Crystal record: B3AlP3Sb (Cm)

B3AlP3Sb was modelled from Ga3AlP3Sb (Cm; itself made from GaP by substitution) by replacing Ga by B.

Our DFT code relaxed the cell in HSE06, with our DFT code's soft PAW datasets, plane waves to 420 eV, Gaussian smearing of 0.02 eV, and energies, forces and stresses corrected to twice the k-points along each axis by r2SCAN's change. A copy was also relaxed with r2SCAN (our DFT code) and the machine-learned potential SevenNet-l3i5.

Computing times, on virtual CPUs of a shared AMD EPYC server
Method | k-points | One run
HSE06 (our DFT code) | 5×5×3 | 68 s on 1 CPU
r2SCAN (our DFT code) | 7×7×4 | 56 s on 1 CPU
r2SCAN+D3(BJ) (GPAW) | 7×7×4 | not given
DD-r2SCANH (our DFT code) | 4×4×2 | 57 s on 1 CPU
SevenNet-l3i5 | n/a | under 1 s on 1 CPU
One run is the wall time to compute the 8-atom cell from scratch, at fixed geometry with those k-points, plus any analysis of its bands, orbitals and charges, which differs between methods. One run of DD-r2SCANH (our DFT code) leaves out the run for its permittivity. Semilocal runs correct the energies, forces and stresses of HSE06 (our DFT code) for a coarse k-mesh, and a single run's time leaves them out.

Spin-orbit coupling is left out of the properties listed below, though the crystal holds Sb. The formation energy's elemental references include orthorhombic P. The HSE06 k-mesh is coarse, which can put its gap about 0.05 eV off.

The crystal is monoclinic (Cm). Its primitive cell in POSCAR format:
B3AlP3Sb
1.0
5.8381 -1.7281 0.0249
5.8381 1.7281 0.0249
-1.0359 0 6.0036
Al P B Sb
1 3 3 1
Direct
0.5066 0.5066 0.5008
0.7113 0.7113 0.5675
0.9253 0.9253 0.2816
0.4297 0.4297 0.832
0.9804 0.9804 0.9964
0.7562 0.7562 0.2699
0.2601 0.2601 0.7386
0.1805 0.1805 0.0633

At 0 K, HSE06 finds no imaginary vibration at the zone centre.

Property | Method and value
Band gap (eV) | HSE06 gives 0.92, r2SCAN gives 0.49
Formation energy (eV/atom) | HSE06 gives −0.194, r2SCAN gives −0.191, SevenNet-l3i5 gives −0.187
Volume per atom (Å³) | HSE06 gives 15.15, r2SCAN gives 15.30, SevenNet-l3i5 gives 15.09
Bulk modulus (GPa) | SevenNet-l3i5 gives 118

In HSE06 the gap is indirect. PBEsol in our DFT code disagrees on the band gap, giving 0.16 eV. Local-orbital LDA in the program CP2K disagrees on the band gap, giving 0.24 eV.